Crystal record: Co2TeSeS2 (Pm)

This crystal was derived from CoSeS (Pmn21) by making a 1 + 1 superlattice of Se and Te (100) planes (on the ordered crystal's own axes).

Method
VASP relaxed the cell in r2SCAN, with PBE PAW potentials (S, Co, Se, Te), a 450 eV cutoff, Gaussian smearing of 0.1 eV. A copy was also relaxed with PBEsol (VASP), the machine-learned potential MACE-MPA-0 and BEEF-vdW (VASP).

Computing times, on virtual CPUs of a shared Intel Xeon server
Method | k-points | One run
r2SCAN (VASP) | 11×8×7 | not given
r2SCAN (GPAW) | 11×8×7 | 4.5 min on 8 CPUs
PBEsol (VASP) | 11×8×7 | not given
BEEF-vdW (VASP) | 11×8×7 | not given
MACE-MPA-0 | n/a | under 1 s on 1 CPU
PBEsol+DMFT (w2dynamics) | 10×8×6 | not given
One run is the wall time to compute the 6-atom cell from scratch, at fixed geometry with those k-points, plus any analysis of its bands, orbitals and charges, which differs between methods. DMFT's k-points and times are for primitive cells, which can have fewer atoms, and one run covers its bands and all the iterations of its loop.

The properties listed below are for a state with no moment on Co. The formation energy's elemental references include the S8 molecule. BEEF-vdW is a GGA with nonlocal correlation for dispersion forces, fitted with surface chemistry in mind. The density of states is a broadened average over interpolated bands, and can be 20% or more from the value at the Fermi level itself.

Structure
Monoclinic, Pm (No. 6), with a = 4.896 Å, b = 3.566 Å, c = 5.746 Å, β = 93.8°
S 1a (0.969, 0, 0.640), 1b (0.015, 1/2, 0.144)
Co 1a (0.777, 0, 0.987), 1b (0.226, 1/2, 0.508)
Te 1a (0.534, 0, 0.369)
Se 1b (0.479, 1/2, 0.869)

Stability
At 0 K, MACE-MPA-0 finds no imaginary vibration in a supercell of 48 atoms.

Properties
Property | r2SCAN | PBEsol | MACE-MPA-0 | BEEF-vdW
Formation energy (eV/atom) | −0.268 | −0.370 | −0.281 | −0.225
Volume per atom (Å³) | 16.68 | 16.08 | 16.55 | 17.23
Bulk modulus (GPa) | n/a | n/a | 106 | n/a
Density of states within 0.4 eV of E_F (states/eV per atom) | 0.69 | 0.73 | n/a | 0.76

It has no band gap in r2SCAN, and the states at the Fermi level are mainly Co d. The hybrid HSE06 in the program VASP has no result, as it failed a test of convergence. Dynamical mean-field theory (PBEsol+DMFT in w2dynamics; U = 7.3 eV and J = 0.88 eV on Co d; a static U of 3 eV on S p and 3 eV on Se p and 2 eV on Te p) describes the paramagnet at 600 K. Such results depend on U and J, and some true Mott insulators stay metals. The paramagnet is a Fermi liquid. It has a mass enhancement of 1.4 and no large unscreened d moment.